Relaxed structures: SrHfSe6

In a sheet of SrHfSe6, a fraction x of the Sr atoms was replaced by Ba. Every composition used one cell of 16 atoms with 2 of these sites, and the atoms and the in-plane lattice relaxed.

A sheet of BaSrHf2Se12, relaxed in PBEsol (GPAW):
16
Lattice="-3.8788 3.8788 0 -3.8788 -3.8788 0 0 0 21.7001" pbc="T T F"
Se -3.886 -1.939 6.455
Se -5.818 -0.007 6.455
Se -1.939 0.007 6.455
Se -3.872 1.939 6.455
Hf -3.879 0 8.555
Hf 0 0 8.555
Se -1.939 -1.939 9.385
Se -1.939 1.939 9.407
Se -3.879 0 11.26
Se 0 0 11.26
Sr -1.939 1.939 12.574
Ba -1.939 -1.939 12.686
Se -3.973 -1.939 15.336
Se -5.818 -0.094 15.336
Se -1.939 0.094 15.336
Se -3.785 1.939 15.336

A sheet of BaHfSe6, relaxed in PBEsol (GPAW):
16
Lattice="-3.8822 3.8822 0 -3.8822 -3.8822 0 0 0 21.7214" pbc="T T F"
Se -3.882 -1.941 6.401
Se -5.823 0 6.401
Se -1.941 0 6.401
Se -3.882 1.941 6.401
Hf -3.882 0 8.498
Hf 0 0 8.498
Se -1.941 -1.941 9.349
Se -1.941 1.941 9.349
Se -3.882 0 11.192
Se 0 0 11.192
Ba -1.941 -1.941 12.696
Ba -1.941 1.941 12.696
Se -3.882 -1.941 15.483
Se -5.823 0 15.483
Se -1.941 0 15.483
Se -3.882 1.941 15.483
